Relaxed structures: TaGe2

In TaGe2, one Ta atom in 9 was replaced by Mo or W. All runs used one cell of 27 atoms, in which the atoms and the lattice relaxed.

Mo substituting for Ta in TaGe2 (P3212), 1 in 9, relaxed in r2SCAN:
27
Lattice="2.4739 -4.3008 -6.732 -4.9515 0 -6.7334 2.4739 4.3008 -6.732" pbc="T T T"
Ge -1.221 -0.677 -15.688
Ge 1.216 0.689 -15.705
Ta -1.211 2.175 -15.729
Ge -0.012 -1.41 -13.453
Ta 2.472 -0.004 -13.464
Ge -0.011 1.405 -13.475
Ta -1.222 -2.163 -11.194
Ge 1.215 -0.694 -11.221
Ge -1.221 0.692 -11.236
Ge 3.733 0.709 -11.223
Ta 1.239 2.142 -11.235
Ge -1.272 3.588 -11.221
Ta 1.218 -2.163 -9.003
Ge -1.219 -0.694 -8.977
Ge -3.737 0.709 -8.974
Ge 1.217 0.692 -8.962
Ta -1.242 2.142 -8.962
Ge 1.268 3.588 -8.977
Ge 2.474 -2.869 -6.732
Ge 0.008 -1.41 -6.744
Ta -2.476 -0.004 -6.734
Mo 2.474 -0.001 -6.732
Ge 0.007 1.405 -6.722
Ge 2.474 2.869 -6.732
Ge 1.218 -0.677 -4.509
Ge -1.22 0.689 -4.492
Ta 1.207 2.175 -4.469

Mo substituting for Ta in TaGe2 (P3212), 1 in 9, relaxed in PBEsol:
27
Lattice="2.4589 -4.2735 -6.7233 -4.9212 0 -6.7246 2.4589 4.2735 -6.7233" pbc="T T T"
Ge -1.218 -0.677 -15.667
Ge 1.212 0.689 -15.686
Ta -1.208 2.157 -15.707
Ge -0.011 1.399 -13.457
Ge -0.011 -1.404 -13.437
Ta 2.457 -0.004 -13.446
Ta -1.218 -2.147 -11.183
Ge 1.21 -0.692 -11.206
Ge -1.218 0.69 -11.222
Ge 3.707 0.705 -11.209
Ta 1.231 2.129 -11.219
Ge -1.259 3.564 -11.206
Ta 1.214 -2.147 -8.988
Ge -1.214 -0.692 -8.966
Ge -3.71 0.705 -8.962
Ta -1.235 2.129 -8.952
Ge 1.255 3.564 -8.965
Ge 1.214 0.69 -8.949
Ge 2.459 -2.85 -6.723
Ge 0.008 -1.404 -6.735
Ta -2.46 -0.004 -6.725
Mo 2.459 0.001 -6.723
Ge 0.007 1.399 -6.715
Ge 2.459 2.848 -6.723
Ge 1.214 -0.677 -4.504
Ge -1.215 0.689 -4.486
Ta 1.204 2.157 -4.464

Mo substituting for Ta in TaGe2 (P3212), 1 in 9, relaxed in HSE06:
27
Lattice="2.4686 -4.2934 -6.7196 -4.9418 0 -6.7213 2.4686 4.2934 -6.7196" pbc="T T T"
Ge -1.218 -0.674 -15.656
Ge 1.212 0.685 -15.675
Ta -1.203 2.176 -15.702
Ge -0.015 1.398 -13.452
Ge -0.014 -1.405 -13.427
Ta 2.469 -0.002 -13.439
Ta -1.215 -2.162 -11.17
Ge 1.212 -0.69 -11.199
Ge -1.219 0.69 -11.217
Ge 3.727 0.707 -11.202
Ta 1.235 2.136 -11.219
Ge -1.273 3.58 -11.2
Ta 1.21 -2.162 -8.991
Ge -1.216 -0.69 -8.961
Ge -3.731 0.707 -8.959
Ge 1.268 3.58 -8.961
Ge 1.214 0.69 -8.943
Ta -1.239 2.136 -8.942
Ge 2.469 -2.858 -6.72
Ge 0.009 -1.405 -6.734
Ta -2.474 -0.002 -6.722
Mo 2.469 -0.004 -6.72
Ge 0.01 1.398 -6.708
Ge 2.469 2.86 -6.72
Ge 1.213 -0.674 -4.504
Ge -1.217 0.685 -4.485
Ta 1.198 2.176 -4.458

W substituting for Ta in TaGe2 (P3212), 1 in 9, relaxed in r2SCAN:
27
Lattice="2.4752 -4.3009 -6.7284 -4.953 0 -6.7293 2.4752 4.3009 -6.7284" pbc="T T T"
Ge -1.218 -0.682 -15.681
Ge 1.218 0.692 -15.697
Ta -1.214 2.171 -15.716
Ta 2.475 -0.004 -13.455
Ge -0.008 1.406 -13.466
Ge -0.009 -1.411 -13.447
Ta -1.226 -2.16 -11.193
Ge 1.215 -0.696 -11.214
Ge -1.217 0.695 -11.229
Ge 3.735 0.708 -11.216
Ta 1.241 2.142 -11.226
Ge -1.27 3.59 -11.214
Ta 1.223 -2.16 -8.993
Ge -1.218 -0.696 -8.972
Ge -3.737 0.708 -8.97
Ge 1.214 0.695 -8.957
Ta -1.243 2.142 -8.96
Ge 1.268 3.59 -8.972
Ge 2.475 -2.87 -6.728
Ge 0.007 -1.411 -6.739
Ta -2.478 -0.004 -6.731
W 2.475 0.001 -6.728
Ge 0.005 1.406 -6.72
Ge 2.475 2.867 -6.728
Ge 1.215 -0.682 -4.505
Ge -1.22 0.692 -4.489
Ta 1.212 2.171 -4.47

W substituting for Ta in TaGe2 (P3212), 1 in 9, relaxed in PBEsol:
27
Lattice="2.4605 -4.274 -6.7212 -4.9234 0 -6.722 2.4605 4.274 -6.7212" pbc="T T T"
Ge -1.213 -0.682 -15.665
Ge 1.214 0.692 -15.681
Ta -1.212 2.153 -15.698
Ge -0.007 1.401 -13.451
Ge -0.008 -1.406 -13.433
Ta 2.46 -0.004 -13.441
Ta -1.222 -2.144 -11.185
Ge 1.211 -0.695 -11.201
Ge -1.213 0.694 -11.216
Ge 3.709 0.705 -11.204
Ta 1.233 2.13 -11.213
Ge -1.258 3.567 -11.202
Ta 1.219 -2.144 -8.979
Ge -1.213 -0.695 -8.963
Ge -3.711 0.705 -8.96
Ta -1.235 2.13 -8.952
Ge 1.255 3.567 -8.963
Ge 1.211 0.694 -8.948
Ge 2.461 -2.852 -6.721
Ge 0.006 -1.406 -6.731
Ta -2.462 -0.004 -6.723
W 2.461 0.002 -6.721
Ge 0.005 1.401 -6.713
Ge 2.461 2.849 -6.721
Ge 1.211 -0.682 -4.499
Ge -1.216 0.692 -4.483
Ta 1.209 2.153 -4.467

W substituting for Ta in TaGe2 (P3212), 1 in 9, relaxed in HSE06:
27
Lattice="2.4707 -4.2943 -6.7167 -4.945 0 -6.718 2.4707 4.2943 -6.7167" pbc="T T T"
Ge -1.213 -0.679 -15.653
Ge 1.215 0.688 -15.669
Ta -1.207 2.172 -15.691
Ge -0.01 -1.407 -13.422
Ta 2.473 -0.003 -13.432
Ge -0.01 1.401 -13.445
Ta -1.22 -2.159 -11.171
Ge 1.212 -0.692 -11.194
Ge -1.214 0.693 -11.21
Ge 3.73 0.707 -11.196
Ta 1.238 2.138 -11.21
Ge -1.271 3.584 -11.194
Ta 1.217 -2.159 -8.98
Ge -1.216 -0.692 -8.957
Ge -3.733 0.707 -8.956
Ge 1.268 3.584 -8.957
Ge 1.21 0.693 -8.942
Ta -1.241 2.138 -8.941
Ge 2.471 -2.862 -6.717
Ge 0.007 -1.407 -6.729
Ta -2.476 -0.003 -6.72
W 2.471 -0.002 -6.717
Ge 0.007 1.401 -6.707
Ge 2.471 2.861 -6.717
Ge 1.21 -0.679 -4.499
Ge -1.218 0.688 -4.482
Ta 1.204 2.172 -4.461
